Relaxed structures: Hf2TaC2N

In Hf2TaC2N, every Hf atom was replaced by Ti or Zr. Each began in the structure of Hf2TaC2N, and the atoms and the lattice relaxed within its symmetry.

Hf2TaC2N (P-3m1), relaxed in LDA (ABINIT):
{"group": "P-3m1", "cell": {"a": 3.167, "c": 7.724}, "sites": [["C", "2d", "1/3", "2/3", 0.1632], ["Hf", "2d", "1/3", "2/3", 0.673], ["N", "1b", 0, 0, 0.5], ["Ta", "1a", 0, 0, 0]]}

Ti2TaC2N (P-3m1), relaxed in LDA (ABINIT):
{"group": "P-3m1", "cell": {"a": 3.035, "c": 7.409}, "sites": [["C", "2d", "1/3", "2/3", 0.1743], ["N", "1b", 0, 0, 0.5], ["Ta", "1a", 0, 0, 0], ["Ti", "2d", "1/3", "2/3", 0.6636]]}

Zr2TaC2N (P-3m1), relaxed in LDA (ABINIT):
{"group": "P-3m1", "cell": {"a": 3.2, "c": 7.824}, "sites": [["C", "2d", "1/3", "2/3", 0.1583], ["N", "1b", 0, 0, 0.5], ["Ta", "1a", 0, 0, 0], ["Zr", "2d", "1/3", "2/3", 0.673]]}

Ti2TaC2N (P-3m1), held on the lattice of Hf2TaC2N, relaxed in PBEsol (VASP):
{"group": "P-3m1", "cell": {"a": 3.196, "c": 7.791}, "sites": [["C", "2d", "1/3", "2/3", 0.1709], ["N", "1b", 0, 0, 0.5], ["Ta", "1a", 0, 0, 0], ["Ti", "2d", "1/3", "2/3", 0.6672]]}

Ti2TaC2N (P-3m1), held on the lattice of Hf2TaC2N, relaxed in LDA (ABINIT):
{"group": "P-3m1", "cell": {"a": 3.167, "c": 7.724}, "sites": [["C", "2d", "1/3", "2/3", 0.1708], ["N", "1b", 0, 0, 0.5], ["Ta", "1a", 0, 0, 0], ["Ti", "2d", "1/3", "2/3", 0.6662]]}
